Monoclinic IrSnSe from first principles

The starting structure is a calculated one from the Alexandria database (agm005653629).

How was it computed?
We optimised the atoms and lattice with plane-wave r2SCAN in our DFT code, keeping the symmetry. We then ran the hybrid HSE06 (our DFT code) on the result. For comparison we relaxed it with PBEsol (our DFT code).

Computing times, on virtual CPUs of a shared AMD EPYC server
Method | k-points | One run
r2SCAN (our DFT code) | 5×4×5 | 2.2 min on 1 CPU
r2SCAN (VASP) | 5×4×5 | not given
PBEsol (our DFT code) | 5×4×5 | 69 s on 1 CPU
LAK (VASP) | 5×4×5 | not given
mTASK (VASP) | 5×4×5 | not given
N12-SX (VASP) | 3×3×3 | not given
HSE06 (our DFT code) | 3×3×3 | 66 s on 2 CPUs
One run is the wall time to compute the 12-atom cell from scratch, at fixed geometry with those k-points, plus any analysis of its bands, orbitals and charges, which differs between methods. Semilocal runs correct the energies, forces and stresses of HSE06 (our DFT code) for a coarse k-mesh, and a single run's time leaves them out.

Spin-orbit coupling is left out of the properties listed below, though the crystal holds Ir. The HSE06 k-mesh is coarse, which can put its gap about 0.1 eV off.

Where are the atoms?
The crystal is monoclinic (P21/c). Its primitive cell in POSCAR format:
IrSnSe
1.0
6.4387 0 0.0096
0 6.3765 0
-2.5478 0 5.9502
Se Sn Ir
4 4 4
Direct
0.3486 0.1304 0.1853
0.6514 0.8696 0.8147
0.6514 0.6304 0.3147
0.3486 0.3696 0.6853
0.1419 0.6392 0.8804
0.8581 0.3608 0.1196
0.8581 0.1392 0.6196
0.1419 0.8608 0.3804
0.2892 0.0063 0.8026
0.7108 0.9937 0.1974
0.7108 0.5063 0.6974
0.2892 0.4937 0.3026

What does the calculation predict?
Band gap (eV): r2SCAN gives 0.55, HSE06 gives 0.92, PBEsol gives 0.52
Formation energy (eV/atom): r2SCAN gives −0.458, PBEsol gives −0.436
Volume per atom (Å³): r2SCAN gives 20.37, PBEsol gives 20.02
Bulk modulus (GPa): PBEsol gives 135
Harmonic-mean electron mass (m_e): r2SCAN gives 2.070, PBEsol gives 2.739
Harmonic-mean hole mass (m_e): r2SCAN gives 0.34, HSE06 gives 0.31, PBEsol gives 0.32

In r2SCAN the gap is indirect; the valence edge is mainly Se p, Sn p and Ir d; the conduction edge is mainly Ir d and Se p.

What is known of its stability?
At 0 K, PBEsol finds no imaginary vibration at the zone centre.